Computed properties of Ca2Ir2SO5 (Cm)

This crystal was derived from CaIrO3 (Cmcm) by replacing 16.7% of the O by S in an ordered pattern.

How was it computed?
VASP relaxed the cell in PBE, with PBE PAW potentials (O, S, Ca_sv, Ir), a 520 eV cutoff, Gaussian smearing of 0.1 eV. That geometry also served for r2SCAN (VASP). A copy was also relaxed with the machine-learned potential SevenNet-l3i5.

Computing times, on virtual CPUs of a shared server
Method | k-points | Work | Runs | Total CPU time
PBE (VASP) | 11×11×5 | 5 cells of 10 atoms, relaxed | 50 | 21 h
r2SCAN (VASP) | 11×11×5 | 3 cells of 10 atoms, fixed geometry | 9 | 7.8 h
SevenNet-l3i5 | n/a | 5 cells of 10 atoms, relaxed, some with phonons and elastic constants | 265 | 10 min
This crystal was computed as one of a series. A total includes any relaxation, mostly from another method's geometry, and further runs for band edges, spin states, other properties or references, whose cells and meshes can differ.

PBE often misses the gap of magnetic compounds like this one. The formation energy's elemental references include the S8 molecule. The spins were started parallel, and another order may lie lower.

What does the calculation predict?
Method | Formation energy (eV/atom) | Spin moment per atom (μB) | Volume per atom (Å³) | Bulk modulus (GPa)
PBE | −1.468 | 0.18 | 12.81 | n/a
SevenNet-l3i5 | −1.436 | n/a | 12.66 | 124
r2SCAN | n/a | 0.00 | n/a | n/a

It has no band gap in PBE, and the states at the Fermi level are mainly Ir d and O p.

What is known of its stability?
At 0 K, SevenNet-l3i5 finds no imaginary vibration in a supercell of 80 atoms. Its PBE energy of mixing from CaIrO3 and CaIrS3 in the Cmcm structure is +90 meV/atom.

Where are the atoms?
data_Ca2Ir2SO5
_symmetry_space_group_name_H-M 'Cm'
_symmetry_Int_Tables_number 8
_cell_length_a 10.212
_cell_length_b 3.324
_cell_length_c 7.552
_cell_angle_alpha 90
_cell_angle_beta 91.59
_cell_angle_gamma 90
loop_
_atom_site_label
_atom_site_fract_x
_atom_site_fract_y
_atom_site_fract_z
S1 0.8728 0 0.0555
O1 0.1185 0 0.549
O2 0.8771 0 0.454
O3 0.1385 0 0.9417
O4 0.4252 0 0.7422
O5 0.5801 0 0.2524
Ca1 0.7485 0 0.7304
Ca2 0.2313 0 0.2811
Ir1 0.5102 0 0.9942
Ir2 0.4979 0 0.4995